Relaxed structures: YSc2In2N5

One point defect at a time was put into YSc2In2N5: N vacancy (site 5 of 5); Y-on-In antisite (site 1 of 2). The perfect cell has 30 atoms. Its lattice was held, and the atoms relaxed.

A neutral N vacancy (site 5 of 5) in YSc2In2N5 (R3m), 30-atom cell, relaxed in r2SCAN (VASP):
29
Lattice="-4.9654 -2.8668 0 -4.9654 2.8668 0 1.6551 -0.9556 -13.2485" pbc="T T T"
N -4.964 -2.866 -12.018
N -6.621 -0.002 -12.018
In -3.31 -1.879 -10.602
In -4.937 0.939 -10.6
In -1.683 0.939 -10.602
N -4.981 -0.964 -9.295
N -1.64 -0.964 -9.295
N -8.276 -0.938 -9.295
Sc -6.62 0 -8.017
Sc -3.309 -0.001 -7.993
Sc 0.001 0 -8.017
N -3.31 -1.896 -6.74
N -4.952 0.948 -6.742
N -1.668 0.948 -6.74
Y -8.279 -0.95 -5.333
Y -4.972 -0.956 -5.333
Y -1.646 -0.961 -5.333
N -4.965 -2.866 -3.851
N -6.621 -0.001 -3.851
N -3.31 0 -3.866
In -3.31 -1.909 -2.624
In -4.964 0.955 -2.574
In -1.657 0.954 -2.624
N -1.63 -0.97 -1.151
N -4.964 -0.922 -1.15
N -3.338 1.893 -1.15
Sc -4.966 -2.727 -0.019
Sc -6.742 -0.069 -0.019
Sc -3.191 -0.069 -0.015

A neutral N vacancy (site 5 of 5) in YSc2In2N5 (R3m), 30-atom cell, relaxed in PBE (Quantum ESPRESSO):
29
Lattice="-4.9872 -2.8794 0 -4.9872 2.8794 0 1.6624 -0.9598 -13.2831" pbc="T T T"
N -4.985 -2.879 -12.068
N -6.649 -0.002 -12.068
In -3.325 -1.88 -10.63
In -4.954 0.941 -10.627
In -1.697 0.94 -10.63
N -5.007 -0.971 -9.301
N -1.644 -0.971 -9.3
N -8.312 -0.938 -9.301
Sc -6.65 0 -8.039
Sc -3.324 0 -8.006
Sc 0 0 -8.039
N -3.325 -1.901 -6.757
N -4.972 0.951 -6.758
N -1.678 0.951 -6.757
Y -8.315 -0.954 -5.353
Y -4.994 -0.96 -5.353
Y -1.653 -0.965 -5.353
N -4.987 -2.879 -3.87
N -6.65 -0.001 -3.87
N -3.325 0 -3.886
In -3.325 -1.917 -2.637
In -4.986 0.959 -2.579
In -1.665 0.959 -2.637
N -1.631 -0.978 -1.14
N -4.984 -0.921 -1.139
N -3.357 1.898 -1.139
Sc -4.987 -2.726 -0.024
Sc -6.782 -0.076 -0.024
Sc -3.193 -0.076 -0.019

A neutral Y-on-In antisite (site 1 of 2) in YSc2In2N5 (R3m), 30-atom cell, relaxed in r2SCAN (VASP):
30
Lattice="-4.9654 -2.8668 0 -4.9654 2.8668 0 1.6551 -0.9556 -13.2485" pbc="T T T"
Sc -1.672 -0.965 -13.18
Sc -4.966 -0.936 -13.18
Sc -3.294 1.902 -13.18
N -6.621 0 -11.953
N -3.31 0 -11.953
N 0 0 -11.942
In -3.315 -1.914 -10.614
In -4.965 0.961 -10.614
In -1.651 0.953 -10.615
N -4.965 -0.953 -9.267
N -1.657 -0.958 -9.267
N -3.309 1.91 -9.267
Sc -6.62 -0.003 -8.057
Sc -3.308 0.001 -8.057
Sc -0.002 0.001 -8.054
N -3.311 -1.912 -6.763
N -4.965 0.956 -6.763
N -1.654 0.955 -6.776
Y -4.964 -0.954 -5.347
Y -1.655 -0.958 -5.347
Y -3.312 1.912 -5.347
N -6.62 -0.005 -3.953
N -3.306 0.002 -3.953
N -0.004 0.002 -3.953
In -3.31 -1.911 -2.58
In -4.965 0.956 -2.58
Y -1.655 0.956 -2.547
N -1.655 -0.971 -1.164
N -4.952 -0.948 -1.164
N -3.324 1.919 -1.164

A neutral Y-on-In antisite (site 1 of 2) in YSc2In2N5 (R3m), 30-atom cell, relaxed in PBE (Quantum ESPRESSO):
30
Lattice="-4.9872 -2.8794 0 -4.9872 2.8794 0 1.6624 -0.9598 -13.2831" pbc="T T T"
Sc -1.681 -0.97 -13.215
Sc -4.987 -0.939 -13.215
Sc -3.306 1.909 -13.215
N -6.65 0 -11.996
N -3.325 0 -11.996
N 0 0 -11.979
In -3.33 -1.923 -10.641
In -4.987 0.966 -10.641
In -1.657 0.957 -10.642
N -4.986 -0.956 -9.276
N -1.665 -0.962 -9.276
N -3.323 1.919 -9.276
Sc -6.65 -0.003 -8.077
Sc -3.322 0.002 -8.077
Sc -0.003 0.002 -8.074
N -3.326 -1.92 -6.782
N -4.987 0.961 -6.782
N -1.661 0.959 -6.796
Y -4.986 -0.959 -5.366
Y -1.663 -0.962 -5.366
Y -3.326 1.921 -5.366
N -6.65 -0.012 -3.973
N -3.314 0.006 -3.973
N -0.01 0.006 -3.972
In -3.325 -1.92 -2.59
In -4.987 0.96 -2.59
Y -1.662 0.96 -2.555
N -4.98 -0.955 -1.156
N -1.662 -0.968 -1.156
N -3.332 1.924 -1.156
